Crystal record: Nb4CP3 (P3m1)

This crystal was modelled from Nb4CN3 (P-6m2; itself made from NbN by substitution) by rearranging the C and N atoms into a pattern of space group P3m1, then replacing N by P.

Method
r2SCAN: meta-GGA DFT (our DFT code), gave the structure
LDA: plane-wave DFT (Quantum ESPRESSO), relaxed for itself
PET-MAD-S 1.6: machine-learned potential, relaxed for itself

Computing times, on virtual CPUs of a shared Intel Xeon (Granite Rapids) server
Method | k-points | One run
r2SCAN (our DFT code) | 12×12×2 | 2.6 min on 2 CPUs
r2SCAN (VASP) | 12×12×2 | not given
LDA (Quantum ESPRESSO) | 12×12×2 | not given
PET-MAD-S 1.6 | n/a | under 1 s on 1 CPU
One run is the wall time to compute the 16-atom cell from scratch, at fixed geometry with those k-points, plus any analysis of its bands, orbitals and charges, which differs between methods.

The density of states is a broadened average over interpolated bands, and can be 20% or more from the value at the Fermi level itself. The formation energy's elemental references include diamond-cubic C and orthorhombic P.

Structure
The crystal is trigonal (P3m1). Its primitive cell in POSCAR format:
Nb4CP3
1.0
3.3231 0 0
-1.6616 2.8779 0
0 0 24.9426
C P Nb
2 6 8
Direct
0.6667 0.3333 0.99
0 0 0.8844
0.6667 0.3333 0.5039
0 0 0.3722
0 0 0.109
0 0 0.6358
0.3333 0.6667 0.2404
0.3333 0.6667 0.7671
0.6667 0.3333 0.3062
0.6667 0.3333 0.8361
0.3333 0.6667 0.438
0.3333 0.6667 0.9302
0.3333 0.6667 0.0407
0.3333 0.6667 0.5699
0.6667 0.3333 0.1738
0.6667 0.3333 0.7021

Properties
Method | Formation energy (eV/atom) | Volume per atom (Å³) | Bulk modulus (GPa) | Density of states within 0.4 eV of E_F (states/eV per atom)
r2SCAN | −0.759 | 14.91 | n/a | 0.47
LDA | −0.759 | 14.27 | n/a | 0.45
PET-MAD-S 1.6 | −0.770 | 14.88 | 190 | n/a

It has no band gap in r2SCAN, and the states at the Fermi level are mainly Nb d.

Stability
At 0 K, PET-MAD-S 1.6 finds no imaginary vibration in a supercell of 64 atoms.